Co3Pt2Ir3 (P-4m2)

Co3Pt2Ir3 was modelled from Co3Pt2Cu3 (P-4m2; itself made from PtNi3 by substitution) by replacing Cu by Ir.

How was it computed?
We optimised the atoms and lattice with plane-wave PBEsol in VASP, keeping the symmetry. We then ran r2SCAN (VASP) and all-electron LDA (FLEUR) on the result. For comparison we relaxed it with the machine-learned potential MACE-MPA-0.

Computing times, on virtual CPUs of a shared server
Method | k-points | One run
PBEsol (VASP) | 11×11×5 | not given
LDA (FLEUR) | 11×11×5 | 14 min on 8 CPUs
r2SCAN (VASP) | 11×11×5 | not given
MACE-MPA-0 | n/a | under 1 s on 1 CPU
One run is the wall time to compute the 8-atom cell from scratch, at fixed geometry with those k-points, plus any analysis of its bands, orbitals and charges, which differs between methods.

The density of states is a broadened average over interpolated bands, and can be 20% or more from the value at the Fermi level itself. Bulk Co3Pt2Ir3 was computed with parallel spins. At its relaxed geometry under PBEsol, one antiparallel start ends about 75 meV per magnetic atom higher, and no other order was tried.

Where are the atoms?
The crystal is tetragonal (P-4m2). Its primitive cell in extended XYZ format, in Å:
8
Lattice="3.7325 0 0 0 3.7325 0 0 0 7.4663" pbc="T T T"
Co 1.866 0 1.83
Co 1.866 1.866 0
Co 0 1.866 5.637
Ir 0 1.866 1.832
Ir 1.866 0 5.634
Ir 1.866 1.866 3.733
Pt 0 0 0
Pt 0 0 3.733

What does the calculation predict?
Property | Method and value
Formation energy (eV/atom) | PBEsol gives 0.035, MACE-MPA-0 gives 0.038
Spin moment per atom (μB) | PBEsol gives 0.56, r2SCAN gives 0.85, LDA gives 0.45
Volume per atom (Å³) | PBEsol gives 13.00, MACE-MPA-0 gives 13.60
Bulk modulus (GPa) | MACE-MPA-0 gives 274
Density of states at E_F (states/eV per atom) | PBEsol gives 1.35, r2SCAN gives 0.94, LDA gives 1.40

It has no band gap in PBEsol, and the states at the Fermi level are mainly Co d and Ir d.

What is known of its stability?
At 0 K, MACE-MPA-0 finds no imaginary vibration in a supercell of 32 atoms. In PBEsol it is unstable against its elements.